RbLiH2I4 (I222)

This crystal was built from RbAgH2Br4 (I222) by replacing Br by I, then replacing Ag by Li.

Structure relaxed by r2SCAN in our DFT code. Relaxed separately: the hybrid HSE06 (our DFT code) and PBEsol (our DFT code).

Computing times, on virtual CPUs of a shared AMD EPYC server
Method | k-points | One run
r2SCAN (our DFT code) | 4×4×4 | 41 s on 1 CPU
PBEsol (our DFT code) | 4×4×4 | 24 s on 1 CPU
HISS (our DFT code) | 3×3×3 | 92 s on 1 CPU
HSE06 (our DFT code) | 3×3×3 | 96 s on 1 CPU
One run is the wall time to compute the 8-atom cell from scratch, at fixed geometry with those k-points, plus any analysis of its bands, orbitals and charges, which differs between methods. Semilocal runs correct the energies, forces and stresses of HISS (our DFT code) and HSE06 (our DFT code) for a coarse k-mesh, and a single run's time leaves them out.

Spin-orbit coupling is left out of the properties listed below, though the crystal holds I. The formation energy's elemental references include the I2 molecule. The HSE06 k-mesh is coarse, which can put its gap about 0.05 eV off.

The crystal is orthorhombic (I222). Its primitive cell in extended XYZ format, in Å:
8
Lattice="-3.3732 4.379 4.7136 3.3732 -4.379 4.7136 3.3732 4.379 -4.7136" pbc="T T T"
H 0 4.379 1.595
H 3.373 0 3.118
I 1.476 3.15 -1.686
I 1.898 1.229 3.027
I 1.476 5.608 1.686
I 1.898 -1.229 6.4
Rb 0 0 0
Li 0 0 4.714

Rb has 8 I at 3.78 to 3.87 Å; Li has 4 I at 2.82 Å.

At 0 K, r2SCAN finds a vibration that is very soft or unstable, though local-orbital optB88-vdW in the program CP2K finds no imaginary vibration at the zone centre.

Property | r2SCAN | HSE06 | PBEsol
Band gap (eV) | 4.25 | 4.70 | 3.75
Formation energy (eV/atom) | −0.887 | −0.799 | −0.845
Volume per atom (Å³) | 34.81 | 35.87 | 32.99
Bulk modulus (GPa) | n/a | n/a | 10
Harmonic-mean electron mass (m_e) | 1.142 | 0.357 | 0.340
Harmonic-mean hole mass (m_e) | 0.82 | 0.82 | 0.71

In r2SCAN the gap is indirect; the valence edge is mainly I p; the conduction edge is mainly H s and I p. LDA in the program VASP disagrees on the volume per atom, giving 30.44 Å³.